Relaxed structures: HfZrNiP

Films of HfZrNiP with (010) faces were cut to different thicknesses. Each has the bulk's composition, and bare surfaces. Indices refer to the conventional cell of the ordered crystal (P21/m). The in-plane lattice was held at the bulk's, and all atoms relaxed.

The (010) surface of HfZrNiP (P21/m), 3.6 Å film, relaxed in PBE (GPAW):
8
Lattice="7.4413 0.0051 0 -1.807 4.9153 0 0 0 14.8084" pbc="T T F"
P 5.691 0.757 6.529
Zr 2.869 1.016 6.57
Ni 1.171 3.066 6.554
Hf 5.51 3.46 6.655
Hf 0.124 1.461 8.154
Zr 2.765 3.904 8.239
Ni 4.463 1.855 8.254
P -0.057 4.163 8.28

The (010) surface of HfZrNiP (P21/m), 5.4 Å film, relaxed in PBE (GPAW):
12
Lattice="7.4413 0.0051 0 -1.807 4.9153 0 0 0 16.6169" pbc="T T F"
P 5.626 0.754 6.413
Zr 2.802 1.013 6.621
Ni 1.011 3.143 6.601
Hf 5.583 3.516 6.693
Hf 0.022 1.418 8.308
Ni 4.634 1.727 8.308
Zr 2.863 3.85 8.308
P -0.055 4.307 8.308
Hf 5.583 3.516 9.924
Zr 2.802 1.013 9.996
Ni 1.011 3.143 10.016
P 5.626 0.754 10.203

The (010) surface of HfZrNiP (P21/m), 7.2 Å film, relaxed in PBE (GPAW):
16
Lattice="7.4413 0.0051 0 -1.807 4.9153 0 0 0 18.4253" pbc="T T F"
P 5.721 0.779 6.4
Zr 2.859 0.964 6.609
Ni 1.04 3.078 6.593
Hf 5.62 3.501 6.696
Ni 4.673 1.703 8.24
Zr 2.841 3.81 8.302
P 0.001 4.252 8.337
Hf 0.067 1.39 8.364
P 5.633 0.668 10.088
Zr 2.793 1.111 10.123
Hf 5.567 3.531 10.061
Ni 0.961 3.218 10.186
Hf 0.014 1.42 11.73
Ni 4.594 1.843 11.832
Zr 2.775 3.957 11.816
P -0.086 4.141 12.026
